Crystal record: Dy2Cr3Mn9Ge12 (P2)

The starting structure is Materials Project mp-1225977.

VASP relaxed the atoms and the lattice in PBE, with PBE PAW potentials (Cr_pv, Mn_pv, Ge_d, Dy_3), a 520 eV cutoff, Gaussian smearing of 0.1 eV and 6×2×6 k-points along the computed cell's own vectors. The spins are collinear and spin–orbit coupling is left out, so no moment has an orbital part. An atom's moment is the part within a sphere round it, so the atoms' moments needn't add up to the cell's. In a test, such moments on V to Ni lay typically 0.2 to 0.4 μB from measured ordered moments. In a test, a search of spin orders like the one below ended with antiparallel spins for three in four known antiferromagnets, and with parallel ones for seven in eight ferromagnets.

Computing times, on virtual CPUs of a shared server
Method | k-points | Work | Runs | Total CPU time
PBE (VASP) | 6×2×6 | 1 cell of 26 atoms, relaxed | 4 | 62 h
A total includes any relaxation, mostly from another method's geometry, and further runs for band edges, spin states, other properties or references, whose cells and meshes can differ.

The 4f electrons of Dy are frozen in the core, as in Dy³⁺, so no computed moment includes theirs. By Hund's rules the free ion has 10 μB, from spin and orbit together, and a crystal's field can lower that. The PBE formation energy is against the pure elements, each relaxed by the same method, and has no fitted corrections. In a test on known compounds, such values lay typically 0.05 eV per atom from measured enthalpies, and over 0.18 in one case of ten. It doesn't show whether the crystal is stable against other compounds.

The crystal is monoclinic (P2). Its 26-atom cell in POSCAR format:
Dy2Cr3Mn9Ge12
1.0
5.1771 0 0.0095
0 16.3736 0
-2.5667 0 4.4657
Cr Mn Ge Dy
3 9 12 2
Direct
0 0.875 0
0 0.3754 0
0 0.8751 0.5
0 0.3745 0.5
0.5 0.8746 0.5
0.5 0.3746 0.5
0 0.6253 0
0 0.1251 0
0 0.6246 0.5
0 0.1263 0.5
0.5 0.6253 0.5
0.5 0.1256 0.5
0.5 0.8272 0
0.5 0.3272 0
0.5 0.6719 0
0.5 0.1719 0
0.836 0.7492 0.667
0.8343 0.2499 0.6705
0.164 0.7492 0.333
0.1657 0.2499 0.3295
0.8341 0.5004 0.6684
0.8347 0.001 0.6661
0.1653 0.001 0.3339
0.1659 0.5004 0.3316
0.5 0.9997 0
0.5 0.4997 0

Spin moments in μB, without the 4f electrons of Dy, in the same order of atoms:
PBE: 0.66 0.54 0.36 2.06 2.40 2.02 2.15 2.14 2.11 2.12 2.14 2.11 −0.05 −0.08 −0.10 −0.10 −0.07 −0.08 −0.07 −0.08 −0.09 −0.08 −0.08 −0.09 −0.22 −0.25

Net spin moment of the 26-atom cell, without the 4f electrons of Dy: PBE gives 19.48 μB
Formation energy: PBE gives −0.268 eV/atom
Volume: PBE gives 14.57 Å³ per atom

In PBE the state given has parallel spins, and no gap or one of under 0.1 eV. Its spins started with sizes of 3 μB on Cr and 4 μB on Mn. The crystal was first relaxed from a start with parallel spins, and two other patterns of signs were then tried at that geometry. The first state is the one given. The nearest other had antiparallel spins that don't cancel, with a net moment of 0.80 μB for this cell, and lay within 1 meV per atom of Cr or Mn of it, above or below. So small a difference leaves the true order open. The relaxation kept the symmetry of the atoms and their starting spins. Any distortions of under 0.02 Å were then averaged out.